Relaxed structures: Pb6STe5

Films of Pb6STe5 with (10-10) faces were cut to different thicknesses. Each has the bulk's composition, and bare surfaces. Indices refer to the conventional cell of the ordered crystal (P-3m1). On the cubic axes of the simpler crystal in which S and Te aren't told apart, (10-10) is of the type {211}. The in-plane lattice was held at the bulk's, and all atoms relaxed.

Pb6STe5 (P-3m1), relaxed in PBEsol:
{"group": "P-3m1", "cell": {"a": 4.491, "c": 21.997}, "sites": [["Pb", "2c", 0, 0, 0.2583], ["Pb", "2d", "1/3", "2/3", 0.4309], ["Pb", "2d", "1/3", "2/3", 0.9139], ["S", "1b", 0, 0, 0.5], ["Te", "1a", 0, 0, 0], ["Te", "2d", "1/3", "2/3", 0.172], ["Te", "2d", "1/3", "2/3", 0.6558]]}

The (10-10) surface of Pb6STe5 (P-3m1), 3.9 Å film, relaxed in HSE06:
12
Lattice="4.5419 0 0 0 22.2568 0 0 0 15.5928" pbc="T T F"
Pb 2.271 16.579 5.775
Te 0 14.418 6.082
Pb 0 20.83 6.276
Pb 0 9.466 7.157
Te 0 18.158 7.342
Te 2.271 0 7.796
S 2.271 11.128 7.796
Te 0 4.099 8.251
Pb 0 12.79 8.436
Pb 0 1.427 9.317
Te 0 7.839 9.51
Pb 2.271 5.678 9.818

The (10-10) surface of Pb6STe5 (P-3m1), 3.9 Å film, relaxed in PBEsol:
12
Lattice="4.4908 0 0 0 21.9974 0 0 0 15.5928" pbc="T T F"
Pb 2.245 16.377 5.755
Te 0 14.219 6.041
Pb 0 20.559 6.306
Pb 0 9.358 7.169
Te 0 17.888 7.368
Te 2.245 0 7.796
S 2.245 10.999 7.796
Te 0 4.11 8.225
Pb 0 12.639 8.423
Pb 0 1.439 9.287
Te 0 7.778 9.552
Pb 2.245 5.621 9.838

The (10-10) surface of Pb6STe5 (P-3m1), 3.9 Å film, relaxed in r2SCAN:
12
Lattice="4.5545 0 0 0 22.2954 0 0 0 15.5928" pbc="T T F"
Pb 2.277 16.604 5.8
Te 0 14.423 6.078
Pb 0 20.842 6.295
Pb 0 9.493 7.145
Te 0 18.174 7.395
Te 2.277 0 7.796
S 2.277 11.148 7.796
Te 0 4.121 8.198
Pb 0 12.803 8.448
Pb 0 1.454 9.298
Te 0 7.873 9.514
Pb 2.277 5.692 9.793

The (10-10) surface of Pb6STe5 (P-3m1), 7.8 Å film, relaxed in HSE06:
24
Lattice="4.5419 0 0 0 22.2568 0 0 0 19.4821" pbc="T T F"
Te 0 3.524 6.156
Te 0 14.609 6.328
Pb 0 20.204 6.91
Pb 0 9.718 7.023
Pb 2.271 5.162 7.238
Pb 2.271 16.151 7.527
Te 2.271 21.968 7.688
S 2.271 10.938 7.961
Pb 0 2.053 8.875
Pb 0 13.022 9.027
Te 0 7.495 9.116
Te 0 18.411 9.406
Te 2.271 3.846 10.076
Te 2.271 14.761 10.366
Pb 2.271 9.235 10.455
Pb 2.271 20.204 10.607
S 0 11.319 11.521
Te 0 0.289 11.794
Pb 0 6.106 11.955
Pb 0 17.095 12.244
Pb 2.271 12.538 12.459
Pb 2.271 2.053 12.573
Te 2.271 7.647 13.154
Te 2.271 18.733 13.326

The (10-10) surface of Pb6STe5 (P-3m1), 7.8 Å film, relaxed in PBEsol:
24
Lattice="4.4908 0 0 0 21.9974 0 0 0 19.4821" pbc="T T F"
Te 0 3.443 6.253
Te 0 14.401 6.369
Pb 0 20.054 6.9
Pb 0 9.686 7.056
Pb 2.245 5.105 7.339
Pb 2.245 15.957 7.586
Te 2.245 21.828 7.71
S 2.245 10.914 8.019
Pb 0 2.026 8.971
Te 0 7.378 9.057
Pb 0 12.872 9.058
Te 0 18.163 9.303
Te 2.245 3.834 10.179
Pb 2.245 9.125 10.424
Te 2.245 14.619 10.425
Pb 2.245 19.972 10.511
S 0 11.084 11.464
Te 0 0.169 11.772
Pb 0 6.04 11.896
Pb 0 16.893 12.143
Pb 2.245 12.312 12.426
Pb 2.245 1.944 12.582
Te 2.245 7.596 13.113
Te 2.245 18.554 13.229

The (10-10) surface of Pb6STe5 (P-3m1), 7.8 Å film, relaxed in r2SCAN:
24
Lattice="4.5545 0 0 0 22.2954 0 0 0 19.4821" pbc="T T F"
Te 0 3.506 6.164
Te 0 14.604 6.313
Pb 0 20.228 6.886
Pb 0 9.741 7.018
Pb 2.277 5.162 7.235
Pb 2.277 16.162 7.506
Te 2.277 22.011 7.649
S 2.277 10.971 7.96
Pb 0 2.043 8.896
Pb 0 13.031 9.029
Te 0 7.515 9.12
Te 0 18.444 9.399
Te 2.277 3.852 10.084
Te 2.277 14.78 10.362
Pb 2.277 9.265 10.453
Pb 2.277 20.252 10.586
S 0 11.325 11.523
Te 0 0.284 11.833
Pb 0 6.134 11.976
Pb 0 17.133 12.248
Pb 2.277 12.554 12.464
Pb 2.277 2.067 12.596
Te 2.277 7.691 13.169
Te 2.277 18.79 13.318

The (10-10) surface of Pb6STe5 (P-3m1), 11.7 Å film, relaxed in HSE06:
36
Lattice="4.5419 0 0 0 22.2568 0 0 0 23.3713" pbc="T T F"
Te 0 3.575 6.317
Te 0 14.324 6.415
Pb 0 20.23 6.768
Pb 0 9.826 7.038
Pb 2.271 16.068 7.413
Pb 2.271 5.221 7.468
Te 2.271 22.064 7.576
S 2.271 11.06 8.075
Pb 0 1.944 8.9
Te 0 7.646 9.058
Te 0 18.432 9.125
Pb 0 12.943 9.16
Te 2.271 3.748 10.229
Te 2.271 14.881 10.287
Pb 2.271 20.406 10.34
Pb 2.271 9.523 10.485
Pb 0 5.626 11.597
Te 0 0 11.686
S 0 11.128 11.686
Pb 0 16.631 11.774
Pb 2.271 12.734 12.887
Pb 2.271 1.851 13.031
Te 2.271 7.375 13.085
Te 2.271 18.509 13.142
Te 0 3.825 14.246
Pb 0 9.314 14.212
Te 0 14.611 14.313
Pb 0 20.313 14.472
S 2.271 11.196 15.297
Te 2.271 0.193 15.795
Pb 2.271 17.036 15.903
Pb 2.271 6.189 15.959
Pb 0 12.431 16.333
Pb 0 2.027 16.603
Te 0 7.933 16.957
Te 0 18.682 17.055

The (10-10) surface of Pb6STe5 (P-3m1), 11.7 Å film, relaxed in PBEsol:
36
Lattice="4.4908 0 0 0 21.9974 0 0 0 23.3713" pbc="T T F"
Te 0 3.54 6.389
Te 0 14.135 6.489
Pb 0 19.965 6.81
Pb 0 9.813 7.064
Pb 2.245 15.895 7.489
Pb 2.245 5.177 7.572
Te 2.245 21.84 7.567
S 2.245 11.026 8.125
Pb 0 1.871 8.937
Te 0 7.567 9.04
Pb 0 12.788 9.239
Te 0 18.173 9.168
Te 2.245 3.65 10.285
Pb 2.245 20.165 10.322
Te 2.245 14.72 10.354
Pb 2.245 9.409 10.486
Pb 0 5.559 11.539
Te 0 0 11.686
S 0 10.999 11.686
Pb 0 16.438 11.832
Pb 2.245 12.589 12.885
Pb 2.245 1.833 13.05
Te 2.245 7.277 13.017
Te 2.245 18.348 13.086
Pb 0 9.209 14.132
Te 0 3.824 14.203
Te 0 14.431 14.331
Pb 0 20.127 14.435
S 2.245 10.971 15.246
Te 2.245 0.157 15.805
Pb 2.245 16.82 15.799
Pb 2.245 6.102 15.882
Pb 0 12.184 16.307
Pb 0 2.033 16.561
Te 0 7.862 16.882
Te 0 18.457 16.982

The (10-10) surface of Pb6STe5 (P-3m1), 11.7 Å film, relaxed in r2SCAN:
36
Lattice="4.5545 0 0 0 22.2954 0 0 0 23.3713" pbc="T T F"
Te 0 3.572 6.293
Te 0 14.332 6.404
Pb 0 20.237 6.757
Pb 0 9.866 7.03
Pb 2.277 5.225 7.445
Pb 2.277 16.088 7.395
Te 2.277 22.087 7.558
S 2.277 11.097 8.082
Pb 0 1.937 8.886
Te 0 7.671 9.047
Te 0 18.459 9.135
Pb 0 12.961 9.168
Te 2.277 3.752 10.214
Te 2.277 14.911 10.285
Pb 2.277 20.439 10.34
Pb 2.277 9.538 10.486
Pb 0 5.639 11.584
Te 0 0 11.686
S 0 11.148 11.686
Pb 0 16.657 11.788
Pb 2.277 12.757 12.886
Pb 2.277 1.856 13.032
Te 2.277 7.384 13.087
Te 2.277 18.543 13.157
Te 0 3.837 14.236
Pb 0 9.334 14.203
Te 0 14.624 14.324
Pb 0 20.359 14.485
S 2.277 11.198 15.29
Te 2.277 0.208 15.814
Pb 2.277 17.07 15.926
Pb 2.277 6.207 15.977
Pb 0 12.429 16.342
Pb 0 2.059 16.615
Te 0 7.963 16.968
Te 0 18.723 17.078
